Computed properties of Fe2TeSO8F2 (C2)

Fe2TeSO8F2 was modelled from FeTeO4F (C2/c; itself made from FeSO4F by substitution) by replacing 50% of the Te by S in an ordered pattern.

Method
We optimised the atoms and lattice with plane-wave PBEsol, keeping the symmetry. We then ran the hybrid PBE0 on the result.

Computing times, on virtual CPUs of a shared Intel Xeon (Granite Rapids) server
Method | k-points | One run
PBEsol | 5×5×4 | 2.6 min on 2 CPUs
r2SCAN | 5×5×4 | 2 min on 4 CPUs
PBE0 | 3×3×2 | 2.5 min on 4 CPUs
One run is the wall time to compute the 14-atom cell from scratch, at fixed geometry with those k-points, plus any analysis of its bands, orbitals and charges, which differs between methods.

The PBE0 k-mesh misses a band edge, which was reached by a step of 0.10 eV along the PBEsol bands. Spin-orbit coupling is left out of the properties listed below, though the crystal holds Te. The formation energy's elemental references include the S8 molecule. Bulk Fe2TeSO8F2 was computed with parallel spins. At its relaxed geometry under PBEsol, the lower of two antiparallel starts ends about 130 meV per magnetic atom lower, so the moment, gap and stability given are not the ground state's.

Structure
The crystal is monoclinic (C2). Its primitive cell in extended XYZ format, in Å:
14
Lattice="3.8144 -3.6273 -0.0313 3.8144 3.6273 -0.0313 -3.8292 0 6.5646" pbc="T T T"
O 4.143 0.152 3.794
O -0.457 -0.028 3.072
O -2.257 0.152 5.99
O 6.171 -0.028 0.147
O -0.086 -1.738 5.481
O 4.222 1.508 1.025
O 1.971 -1.738 4.303
O 1.492 1.508 2.194
F 0.943 1.376 4.892
F 2.857 -1.197 1.61
Fe 3.716 -1.768 3.292
Fe -1.831 -1.768 6.492
S 0.943 -2.628 4.892
Te 2.857 2.569 1.61

Properties
Band gap (eV): PBEsol gives 0.42, PBE0 gives 4.23
Formation energy (eV/atom): PBEsol gives −1.271
Spin moment per atom (μB): PBEsol gives 0.71, PBE0 gives 0.71
Volume per atom (Å³): PBEsol gives 12.91

In PBEsol the valence edge is mainly Fe d, O p and F p; the conduction edge is mainly Fe d.

Stability
At 0 K, PBEsol finds no imaginary vibration at the zone centre. Its PBEsol energy of mixing from FeTeO4F and FeSO4F in the C2/c structure is +13 meV/atom.